Relaxed structures: MgSnO2

In MgSnO2, every Sn atom was replaced by Ge or Pb. Each began in the structure of MgSnO2, and the atoms and the lattice relaxed within its symmetry.

MgPbO2 (P4/nmm), relaxed in rev-vdW-DF2 (VASP):
{"group": "P4/nmm", "origin": 2, "cell": {"a": 3.997, "c": 9.146}, "sites": [["Mg", "2c", 0.25, 0.25, 0.9938], ["O", "2a", 0.25, 0.75, 0], ["O", "2b", 0.25, 0.75, 0.5], ["Pb", "2c", 0.25, 0.25, 0.6319]]}

MgGeO2 (P4/nmm), held on the lattice of MgSnO2, relaxed in rev-vdW-DF2 (VASP):
{"group": "P4/nmm", "origin": 2, "cell": {"a": 3.941, "c": 8.968}, "sites": [["Ge", "2c", 0.25, 0.25, 0.6035], ["Mg", "2c", 0.25, 0.25, 0.9821], ["O", "2a", 0.25, 0.75, 0], ["O", "2b", 0.25, 0.75, 0.5]]}
